Relaxed structures: AuNiIn2

In AuNiIn2, every In atom was replaced by Al, Ga, Pd or Sn. Each began in the structure of AuNiIn2, and the atoms and the lattice relaxed within its symmetry.

AuNiSn2 (P3m1), held on the lattice of AuNiIn2, relaxed in PBEsol (VASP):
{"group": "P3m1", "cell": {"a": 3.234, "c": 8.337}, "sites": [["Au", "1c", "2/3", "1/3", 0.7829], ["Ni", "1a", 0, 0, 0.9951], ["Sn", "1a", 0, 0, 0.5234], ["Sn", "1b", "1/3", "2/3", 0.1987]]}
